Computed properties of Mg3BAs3 (P4/mmm)

This crystal was modelled from Mg3BN3 (Pmmm) by replacing N by As.

VASP relaxed the cell in r2SCAN, with PBE PAW potentials (B, Mg, As), a 520 eV cutoff, Gaussian smearing of 0.1 eV. That geometry also served for RPA@r2SCAN (VASP). A copy was also relaxed with PBEsol (VASP) and the machine-learned potential MACE-MPA-0.

Computing times, on virtual CPUs of a shared AMD EPYC server
Method | k-points | One run
r2SCAN (VASP) | 10×10×4 | 4.2 min on 1 CPU
PBEsol (VASP) | 10×10×4 | 2.1 min on 1 CPU
LAK (VASP) | 10×10×4 | 3.5 min on 2 CPUs
TASK (VASP) | 10×10×4 | 3.4 min on 1 CPU
HSE06 (VASP) | 10×10×4 | 8 min on 16 CPUs
RPA@r2SCAN (VASP) | n/a | 2.2 h on 16 CPUs
MACE-MPA-0 | n/a | under 1 s on 1 CPU
One run is the wall time to compute the 7-atom cell from scratch, at fixed geometry with those k-points, plus any analysis of its bands, orbitals and charges, which differs between methods. HSE06 (VASP) takes its exact exchange from every second k-point along each axis. The RPA's time for a cell covers about twenty starts of its program, on the primitive cell and several k-meshes, which count as one run.

The RPA's numerical error is about 5 meV per atom in a crystal with a clear gap and 15 in one without, or at times three times that, so it doesn't resolve smaller differences. Optical values are for the mean permittivity over polarisations, from direct transitions, broadened by 0.1 eV or more, and lack excitons, local fields and phonons. They have a k-mesh of their own (26×26×10), which can leave them a few per cent off. Free electrons have Gaussian fillings of 0.2 eV here, and an assumed damping of 0.1 eV. In tests on transparent crystals, the index at 589 nm was typically 11% too high in PBEsol and 6% too high in r2SCAN. In tests on known metals, the reflectance of orange or red light was typically 5 points off, but up to 30 in coloured ones such as copper and gold. In tests on known crystals, the index and extinction at 193 nm were typically 0.1 off, and at times 0.6. The density of states is a broadened average over interpolated bands, and can be 20% or more from the value at the Fermi level itself.

Property | Method and value
Formation energy (eV/atom) | r2SCAN gives −0.264, PBEsol gives −0.107, RPA@r2SCAN gives −0.257, MACE-MPA-0 gives −0.149
Volume per atom (Å³) | r2SCAN gives 21.44, PBEsol gives 21.13, MACE-MPA-0 gives 21.89
Reflectance at 589 nm (%) | r2SCAN gives 33.6, PBEsol gives 39.0
Refractive index at 589 nm | r2SCAN gives 3.72, PBEsol gives 4.08
Extinction coefficient at 193 nm | r2SCAN gives 2.10, PBEsol gives 2.09
Density of states at E_F (states/eV per atom) | r2SCAN gives 0.09, PBEsol gives 0.18

It has no band gap in r2SCAN, and the states at the Fermi level are mainly As p.

At 0 K, PBEsol finds a vibration that is very soft or unstable.

data_Mg3BAs3
_symmetry_space_group_name_H-M 'P4/mmm'
_symmetry_Int_Tables_number 123
_cell_length_a 3.89
_cell_length_b 3.89
_cell_length_c 9.919
_cell_angle_alpha 90
_cell_angle_beta 90
_cell_angle_gamma 90
loop_
_atom_site_label
_atom_site_fract_x
_atom_site_fract_y
_atom_site_fract_z
B1 0 0 0.5
As1 0.5 0.5 0
As2 0 0 0.3111
Mg1 0 0 0
Mg2 0.5 0.5 0.2598